Computed properties of Au3Ag4In5 (P3m1)

The starting structure is that of Ag (P6_3/mmc), with 5/12 of the Ag replaced by In and 1/4 of the Ag replaced by Au in one ordered arrangement.

How was it computed?
The geometry is from PBE+D3(BJ) (VASP, 450 eV cutoff) under symmetry constraints.

Computing times, on virtual CPUs of a shared server
Method | k-points | One run
PBE+D3(BJ) (VASP) | 12×12×1 | 4 min on 2 CPUs
r2SCAN+rVV10 (VASP) | 12×12×1 | 29 min on 4 CPUs
One run is the wall time to compute the 12-atom cell from scratch, at fixed geometry with those k-points, plus any analysis of its bands, orbitals and charges, which differs between methods.

A machine-learned potential finds that this structure, once disturbed, distorts and gains at least 6 meV per atom. The density of states is a broadened average over interpolated bands, and can be 20% or more from the value at the Fermi level itself. The k-mesh alone can make changes of about 3% in the density of states, so its trend here is hardly resolved.

What does the calculation predict?
Method | Formation energy (eV/atom) | Volume per atom (Å³) | Density of states within 0.4 eV of E_F (states/eV per atom)
PBE+D3(BJ) | 0.045 | 20.27 | 0.34

It has no band gap in PBE+D3(BJ).

What is known of its stability?
In PBE+D3(BJ) it is unstable against its elements.

Where are the atoms?
The crystal is trigonal (P3m1). Its primitive cell in POSCAR format:
Au3Ag4In5
1.0
-1.5431 2.6727 0
-1.5431 -2.6727 0
0 0 29.4937
Ag In Au
4 5 3
Direct
0 0 0.0003
0 0 0.1515
0 0 0.3111
0.6667 0.3333 0.9256
0.6667 0.3333 0.2306
0 0 0.494
0.3333 0.6667 0.3946
0.6667 0.3333 0.5963
0 0 0.6952
0.3333 0.6667 0.0758
0 0 0.8506
0.3333 0.6667 0.7746